Tb2Ni5Au2Cu3 (Pmmm)

The starting structure is that of La2Ni5Cu5 (Pmmm), with La replaced by Tb, and the Cu on one of its sites replaced by Au.

Method
VASP relaxed the atoms and the lattice in PBE, with PBE PAW potentials (Ni_pv, Cu, Tb_3, Au), a 520 eV cutoff, Gaussian smearing of 0.1 eV and 7×5×3 k-points along the computed cell's own vectors. The spins are collinear and spin–orbit coupling is left out, so no moment has an orbital part. An atom's moment is the part within a sphere round it, so the atoms' moments needn't add up to the cell's.

Computing times, on virtual CPUs of a shared Intel Xeon server
Method | k-points | Work | Runs | Total CPU time
PBE (VASP) | 7×5×3 | 1 cell of 12 atoms, relaxed | 6 | 10 h
A total includes any relaxation, mostly from another method's geometry, and further runs for band edges, spin states, other properties or references, whose cells and meshes can differ.

The 4f electrons of Tb are frozen in the core, as in Tb³⁺, so no computed moment includes theirs. By Hund's rules the free ion has 9 μB, from spin and orbit together, and a crystal's field can lower that. The PBE formation energy is against the pure elements, each relaxed by the same method, and has no fitted corrections. In a test on known compounds, such values lay typically 0.05 eV per atom from measured enthalpies, and over 0.18 in one case of ten. It doesn't show whether the crystal is stable against other compounds.

Structure
The crystal is orthorhombic (Pmmm). Its 12-atom cell in extended XYZ format, in Å:
12
Lattice="4.1167 0 0 0 5.0785 0 0 0 8.8491" pbc="T T T"
Ni 2.058 0 0
Ni 2.058 3.864 2.133
Ni 2.058 1.215 6.716
Ni 2.058 1.215 2.133
Ni 2.058 3.864 6.716
Cu 0 0 7.423
Cu 0 0 1.426
Cu 2.058 2.539 4.425
Tb 0 2.539 0
Tb 0 0 4.425
Au 0 2.539 2.881
Au 0 2.539 5.968

Spin moments in μB, without the 4f electrons of Tb, in the same order of atoms:
PBE: 0.00 0.00 0.00 0.00 0.00 0.00 0.00 0.00 0.00 0.00 0.00 0.00

Results
Property | Method and value
Net spin moment of the 12-atom cell, without the 4f electrons of Tb | PBE gives 0.00 μB
Formation energy | PBE gives −0.313 eV/atom
Volume | PBE gives 15.42 Å³ per atom

In PBE the state given has no atom with a moment of 0.1 μB or more, and no gap or one of under 0.1 eV. Its spins started with sizes of 1.5 μB on Ni. The crystal was first relaxed from a start with parallel spins, and two other patterns of signs were then tried at that geometry. Both ended with much the same moments as the first. An order that wasn't tried may lie lower. The relaxation kept the symmetry of the atoms and their starting spins. Any distortions of under 0.02 Å were then averaged out.